Relaxed structures: MgCoO3

In MgCoO3, one O atom in 24 was replaced by N or F. All runs used one cell of 40 atoms, in which the atoms and the lattice relaxed.

MgCoO3 (R-3), spin-polarized, relaxed in r2SCANh:
{"group": "R-3", "cell": {"a": 4.858, "c": 13.504}, "sites": [["Co", "6c", 0, 0, 0.3391], ["Mg", "6c", 0, 0, 0.1398], ["O", "18f", 0.0161, 0.3812, 0.9234]]}

N substituting for O in MgCoO3 (R-3), 1 in 24, spin-polarized, relaxed in r2SCAN (doubtful: the result may have an error that comes from the set-up or the analysis):
40
Lattice="-0.0047 5.6783 4.5588 -4.8863 -2.8082 4.525 4.8634 -2.8005 4.5049" pbc="T T T"
Mg -0.006 0.028 1.923
O -1.453 -0.105 3.448
O 0.867 -1.185 3.476
O 0.647 1.394 3.472
Co -2.396 -1.42 4.442
Co 2.407 -1.394 4.417
Co -0.056 2.823 4.522
Co -0.032 0.082 4.632
O 1.803 -2.725 5.534
N -0.644 1.465 5.451
O -3.081 -2.763 5.565
O -0.989 -1.273 5.583
O 3.902 -1.242 5.556
O -3.254 -0.16 5.564
O 1.596 -0.153 5.562
O 1.45 2.97 5.635
O -0.848 4.068 5.603
Mg -0.01 -2.81 6.42
Mg 2.439 1.447 6.415
Mg -2.514 1.443 6.512
Mg 2.409 -1.367 7.126
Mg -2.437 -1.383 7.179
Mg 0.035 2.929 7.226
O 0.838 -4.018 8.001
O -1.479 -2.939 7.981
O 0.598 -1.454 7.995
O -1.62 0.239 8.04
O 3.232 0.249 8.009
O -3.913 1.345 8.039
O 0.909 1.314 7.987
O -1.8 2.825 8.04
O 3.04 2.778 8
Co -0.044 0.035 8.975
Co 0.005 -2.804 9.122
Co 2.402 1.438 9.126
Co -2.491 1.48 9.178
O -0.613 -1.3 10.102
O 1.464 0.193 10.088
O -0.86 1.264 10.119
Mg -0.052 0.075 11.705

N substituting for O in MgCoO3 (R-3), 1 in 24, spin-polarized, relaxed in PBEsol (doubtful: the result may have an error that comes from the set-up or the analysis):
40
Lattice="-0.0093 5.6803 4.5216 -4.893 -2.8169 4.5027 4.8685 -2.8136 4.4782" pbc="T T T"
Mg 0.002 0.003 1.885
O 0.873 -1.185 3.438
O -1.474 -0.15 3.431
O 0.629 1.366 3.446
Co -2.447 -1.405 4.423
Co 2.43 -1.398 4.402
Co -0.053 2.797 4.476
Co -0.037 0.052 4.61
N -0.633 1.453 5.404
O -3.07 -2.748 5.532
O 1.801 -2.745 5.509
O -0.978 -1.268 5.545
O 3.906 -1.258 5.519
O -3.28 -0.17 5.528
O 1.591 -0.176 5.529
O 1.46 2.978 5.568
O -0.881 4.05 5.577
Mg -0.016 -2.815 6.367
Mg 2.439 1.434 6.375
Mg -2.514 1.44 6.466
Mg -2.45 -1.39 7.131
Mg 2.423 -1.389 7.111
Mg -0.008 2.925 7.19
O 0.833 -4.011 7.949
O 0.595 -1.447 7.948
O 3.259 0.244 7.94
O 0.92 1.319 7.945
O -1.487 -2.943 7.957
O -1.618 0.234 7.982
O -3.938 1.334 7.989
O -1.829 2.792 7.997
O 3.042 2.799 7.975
Co -0.023 0.032 8.92
Co -0.016 -2.796 9.069
Co -2.474 1.444 9.106
Co 2.413 1.453 9.074
O -0.627 -1.318 10.027
O 1.462 0.168 10.017
O -0.87 1.236 10.053
Mg -0.034 0.053 11.64

F substituting for O in MgCoO3 (R-3), 1 in 24, spin-polarized, relaxed in r2SCAN:
40
Lattice="-0.0089 5.6509 4.5334 -4.8841 -2.8041 4.5161 4.8934 -2.8197 4.5164" pbc="T T T"
Mg -0.01 0.013 1.873
O 0.899 -1.187 3.445
O -1.455 -0.122 3.461
O 0.615 1.336 3.495
Co -2.454 -1.419 4.421
Co 2.485 -1.422 4.438
Co 0.011 2.857 4.42
Co 0.058 -0.037 4.569
O -3.063 -2.732 5.549
O -0.948 -1.296 5.53
O 1.825 -2.749 5.558
O 3.924 -1.262 5.563
O -3.293 -0.183 5.571
O 1.595 -0.193 5.559
O 1.462 2.932 5.574
O -0.824 4.05 5.577
F -0.734 1.466 5.654
Mg 0.014 -2.801 6.403
Mg 2.451 1.411 6.432
Mg -2.536 1.417 6.495
Mg -2.44 -1.411 7.126
Mg 2.457 -1.421 7.144
Mg -0.02 2.893 7.187
O 0.885 -3.998 7.981
O -1.44 -2.924 7.982
O 0.644 -1.443 8.001
O -1.64 0.206 8.006
O 3.271 0.214 8.001
O -3.957 1.339 8.014
O 0.932 1.306 7.986
O -1.82 2.74 7.996
O 3.072 2.765 8.014
Co -0.004 0.064 8.958
Co 0.027 -2.766 9.115
Co -2.461 1.393 9.145
Co 2.444 1.388 9.136
O -0.624 -1.309 10.083
O 1.497 0.153 10.088
O -0.829 1.225 10.095
Mg -0.009 0.052 11.676

F substituting for O in MgCoO3 (R-3), 1 in 24, spin-polarized, relaxed in PBEsol:
40
Lattice="-0.0069 5.6685 4.5077 -4.8962 -2.8183 4.4953 4.8873 -2.8211 4.4838" pbc="T T T"
Mg -0.009 0.01 1.848
O 0.885 -1.183 3.426
O -1.465 -0.133 3.438
O 0.615 1.367 3.479
Co -2.445 -1.41 4.407
Co 2.463 -1.404 4.407
Co 0.015 2.879 4.39
Co 0.038 -0.044 4.534
O -3.068 -2.746 5.534
O 1.819 -2.749 5.509
O -0.944 -1.297 5.489
O 3.926 -1.263 5.521
O -3.283 -0.187 5.53
O 1.595 -0.19 5.523
O -0.854 4.045 5.533
F -0.732 1.472 5.616
O 1.445 2.955 5.559
Mg 0.005 -2.822 6.367
Mg -2.536 1.424 6.436
Mg 2.451 1.421 6.38
Mg -2.451 -1.409 7.109
Mg 2.442 -1.404 7.107
Mg -0.008 2.883 7.163
O 0.854 -4.019 7.945
O -1.47 -2.943 7.946
O 0.615 -1.457 7.95
O 3.281 0.212 7.948
O 0.95 1.306 7.944
O -1.624 0.211 7.962
O -3.955 1.322 7.994
O -1.843 2.764 7.954
O 3.067 2.777 7.961
Co -0.013 0.018 8.906
Co 0.003 -2.804 9.063
Co -2.458 1.43 9.101
Co 2.43 1.432 9.07
O -0.623 -1.327 10.027
O 1.461 0.155 10.027
O -0.862 1.236 10.025
Mg -0.032 0.053 11.605

F substituting for O in MgCoO3 (R-3), 1 in 24, spin-polarized, relaxed in r2SCANh:
40
Lattice="-0.0084 5.6295 4.5313 -4.8718 -2.7991 4.5206 4.8723 -2.8091 4.5148" pbc="T T T"
Mg -0.01 0.013 1.869
O 0.893 -1.197 3.454
O -1.451 -0.131 3.473
O 0.614 1.295 3.484
Co -2.446 -1.423 4.427
Co 2.478 -1.425 4.442
Co -0.007 2.864 4.407
Co 0.055 -0.044 4.568
O -3.061 -2.732 5.544
O -0.954 -1.292 5.535
O 1.577 -0.191 5.548
O 1.814 -2.737 5.566
O 3.896 -1.254 5.569
O -3.288 -0.193 5.574
O 1.473 2.923 5.566
O -0.832 4.04 5.586
F -0.735 1.443 5.654
Mg 0.01 -2.796 6.408
Mg 2.438 1.41 6.43
Mg -2.53 1.407 6.491
Mg -2.448 -1.413 7.141
Mg 2.446 -1.417 7.153
Mg -0.024 2.882 7.158
O 0.876 -3.985 7.989
O -1.435 -2.918 7.987
O 0.642 -1.438 8.003
O -1.638 0.207 8.006
O 3.228 0.224 7.992
O -3.929 1.34 7.995
O 0.911 1.311 7.993
O -1.804 2.728 8.008
O 3.068 2.76 8.027
Co -0.001 0.065 8.957
Co 0.015 -2.753 9.12
Co -2.46 1.376 9.137
Co 2.429 1.384 9.139
O -0.633 -1.31 10.075
O 1.494 0.148 10.081
O -0.821 1.207 10.101
Mg -0.008 0.049 11.679
